Relaxed structures: PtNi6Ge

One point defect at a time was put into PtNi6Ge: Ni vacancy (site 1 of 2); Ni vacancy (site 2 of 2); N interstitial. The perfect cell has 24 atoms. Its lattice was held, and the atoms relaxed.

PtNi6Ge (P-6m2), spin-polarized, relaxed in r2SCAN:
{"group": "P-6m2", "cell": {"a": 5.054, "c": 4.167}, "sites": [["Ge", "1d", "1/3", "2/3", 0.5], ["Ni", "3j", 0.5031, 0.0063, 0], ["Ni", "3k", 0.3386, 0.1693, 0.5], ["Pt", "1a", 0, 0, 0]]}

A neutral Ni vacancy (site 1 of 2) in PtNi6Ge (P-6m2), 24-atom cell, spin-polarized, relaxed in r2SCAN:
23
Lattice="5.0544 0 4.1673 -2.5272 4.3773 4.1673 -2.5272 -4.3773 4.1673" pbc="T T T"
Pt -2.502 -4.341 4.165
Ni 1.213 -2.211 4.174
Pt -0.019 -0.04 4.169
Ni 2.529 0.026 4.173
Ni -1.286 2.174 4.161
Ni 1.268 2.16 4.169
Ni -1.242 -3.64 6.247
Ge -2.509 -1.477 6.212
Ni -0.01 -1.484 6.245
Ni -1.302 0.733 6.238
Ni 1.241 -3.616 6.263
Ge 2.552 -1.466 6.29
Ni 1.291 0.726 6.25
Ni 3.785 0.733 6.251
Ni -3.774 0.75 6.257
Ni -2.524 2.896 6.255
Ge -0.005 2.921 6.251
Ni 2.544 2.896 6.252
Ni 1.253 -2.191 8.336
Pt -0.01 0.006 8.335
Ni 2.524 0.01 8.334
Ni -2.533 0.055 8.328
Ni 1.291 2.199 8.332

A neutral Ni vacancy (site 1 of 2) in PtNi6Ge (P-6m2), 24-atom cell, spin-polarized, relaxed in PBEsol:
23
Lattice="5.0265 0 4.1408 -2.5132 4.353 4.1408 -2.5132 -4.353 4.1408" pbc="T T T"
Pt -2.49 -4.315 4.14
Ni 1.217 -2.189 4.144
Ni -2.513 0 4.141
Pt -0.021 -0.04 4.141
Ni 2.512 0.019 4.143
Ni -1.273 2.168 4.138
Ni 1.258 2.164 4.137
Ni -1.238 -3.616 6.204
Ni 1.235 -3.603 6.216
Ge -2.489 -1.468 6.169
Ni -0.011 -1.477 6.201
Ni -3.753 0.748 6.221
Ni -1.288 0.732 6.206
Ni 1.28 0.728 6.209
Ni 3.758 0.732 6.211
Ni -2.514 2.88 6.218
Ge 0.001 2.901 6.211
Ni 2.523 2.881 6.213
Ge 2.54 -1.463 6.253
Ni 1.257 -2.177 8.281
Ni -2.522 0.041 8.278
Pt -0.006 0.003 8.282
Ni 1.268 2.182 8.285

A neutral Ni vacancy (site 2 of 2) in PtNi6Ge (P-6m2), 24-atom cell, spin-polarized, relaxed in r2SCAN:
23
Lattice="5.0544 0 4.1673 -2.5272 4.3773 4.1673 -2.5272 -4.3773 4.1673" pbc="T T T"
Ni 2.519 0.029 4.135
Ni -1.241 -2.208 4.173
Ni 1.235 -2.196 4.2
Ni -2.531 0.028 4.183
Pt -0.008 0.005 4.167
Ni -1.29 2.178 4.152
Ni -1.219 -3.663 6.234
Ni 3.737 0.693 6.23
Ni -2.547 2.915 6.232
Ni 2.542 2.868 6.249
Ge -2.508 -1.47 6.251
Ni 0.035 -1.49 6.268
Ge 2.495 -1.526 6.251
Ni -3.74 0.742 6.253
Ni 1.256 0.748 6.27
Ni -1.259 0.794 6.272
Ge 0.041 2.979 6.251
Ni -1.235 -2.198 8.329
Ni 1.246 -2.201 8.319
Ni 1.269 2.185 8.335
Ni -2.526 0.022 8.351
Pt -0.02 0.014 8.395
Pt -0.022 0.01 12.442

A neutral Ni vacancy (site 2 of 2) in PtNi6Ge (P-6m2), 24-atom cell, spin-polarized, relaxed in PBEsol:
23
Lattice="5.0265 0 4.1408 -2.5132 4.353 4.1408 -2.5132 -4.353 4.1408" pbc="T T T"
Ni -1.244 -2.19 4.143
Pt -0.002 0.001 4.141
Ni 2.514 0.022 4.108
Ni -1.273 2.167 4.131
Ni 1.238 -2.188 4.173
Ni -2.514 0.019 4.151
Ni -1.225 -3.627 6.195
Ge -2.504 -1.457 6.211
Ni 0.016 -1.479 6.228
Ge 2.483 -1.507 6.212
Ni -3.734 0.74 6.213
Ni 1.264 0.736 6.225
Ni 3.732 0.706 6.194
Ni -1.258 0.768 6.229
Ni -2.518 2.891 6.197
Ni 2.519 2.864 6.21
Ge 0.033 2.957 6.211
Ni -1.239 -2.18 8.279
Ni 1.246 -2.189 8.264
Ni -2.508 0.015 8.299
Pt -0.014 0.009 8.333
Ni 1.252 2.179 8.282
Pt -0.014 0.007 12.371

A neutral N interstitial in PtNi6Ge (P-6m2), 24-atom cell, spin-polarized, relaxed in r2SCAN:
{"group": "R3", "cell": {"a": 8.755, "c": 12.502}, "sites": [["Ge", "9b", 0.0066, 0.6712, 0.163], ["N", "3a", 0, 0, 0.9172], ["Ni", "9b", 0.0001, 0.8378, 0.3298], ["Ni", "9b", 0.0028, 0.1694, 0.828], ["Ni", "9b", 0.1577, 0.6667, 0.6651], ["Ni", "9b", 0.163, 0.0003, 0.1638], ["Ni", "9b", 0.1634, 0.1633, 0.6614], ["Ni", "9b", 0.1643, 0.0012, 0.4968], ["Pt", "9b", 0.001, 0.3383, 0.998]]}

A neutral N interstitial in PtNi6Ge (P-6m2), 24-atom cell, spin-polarized, relaxed in PBEsol:
{"group": "R3", "cell": {"a": 8.706, "c": 12.422}, "sites": [["Ge", "9b", 0.0097, 0.6743, 0.1635], ["N", "3a", 0, 0, 0.9158], ["Ni", "9b", 0.0002, 0.8254, 0.9983], ["Ni", "9b", 0.0005, 0.1686, 0.8284], ["Ni", "9b", 0.0006, 0.8357, 0.6622], ["Ni", "9b", 0.0019, 0.1643, 0.4969], ["Ni", "9b", 0.164, 0.1631, 0.3297], ["Ni", "9b", 0.1648, 0.0024, 0.1632], ["Pt", "9b", 0.0009, 0.3389, 0.9976]]}
